Orthorhombic Ag2ZnSiSe4 from first principles

Ag2ZnSiSe4 was built from Ag2ZnSiS4 (Pmn21) by replacing S by Se.

Method
The geometry is from r2SCAN (our DFT code, 500 eV cutoff) under symmetry constraints. Single-point runs followed with the hybrid HSE06 (VASP). Values from PBEsol (our DFT code) follow a separate relaxation.

Computing times, on virtual CPUs of a shared AMD EPYC server
Method | k-points | One run
r2SCAN (our DFT code) | 3×4×4 | 90 s on 2 CPUs
PBEsol (our DFT code) | 3×4×4 | 70 s on 1 CPU
SCAN (VASP) | 3×4×4 | not given
mBEEF (VASP) | 3×4×4 | not given
HSE06 (VASP) | 2×2×2 | not given
DD-RSH-CAM (our DFT code) | 2×2×2 | 73 s on 2 CPUs
One run is the wall time to compute the 16-atom cell from scratch, at fixed geometry with those k-points, plus any analysis of its bands, orbitals and charges, which differs between methods. One run of DD-RSH-CAM (our DFT code) leaves out the run for its permittivity.

Properties
Property | Method and value
Band gap (eV) | r2SCAN gives 1.01, HSE06 gives 1.61, PBEsol gives 0.46
Formation energy (eV/atom) | r2SCAN gives −0.455, PBEsol gives −0.336
Volume per atom (Å³) | r2SCAN gives 24.12, PBEsol gives 23.44
Bulk modulus (GPa) | PBEsol gives 59
Harmonic-mean electron mass (m_e) | r2SCAN gives 0.138
Harmonic-mean hole mass (m_e) | r2SCAN gives 0.66

In r2SCAN the valence edge is mainly Se p.

Stability
At 0 K, r2SCAN finds no imaginary vibration at the zone centre.

Structure
data_Ag2ZnSiSe4
_symmetry_space_group_name_H-M 'Pmn21'
_symmetry_Int_Tables_number 31
_cell_length_a 7.756
_cell_length_b 7.342
_cell_length_c 6.778
_cell_angle_alpha 90
_cell_angle_beta 90
_cell_angle_gamma 90
loop_
_atom_site_label
_atom_site_fract_x
_atom_site_fract_y
_atom_site_fract_z
Si1 0 0.3354 0.0181
Se1 0 0.6158 0.1587
Se2 0 0.3438 0.6809
Se3 0.2409 0.1733 0.1133
Zn1 0 0.6412 0.525
Ag1 0.2598 0.1741 0.498

Zn has 4 Se at 2.43 to 2.50 Å; Si has 4 Se at 2.27 to 2.31 Å; Ag has 4 Se at 2.61 to 2.67 Å.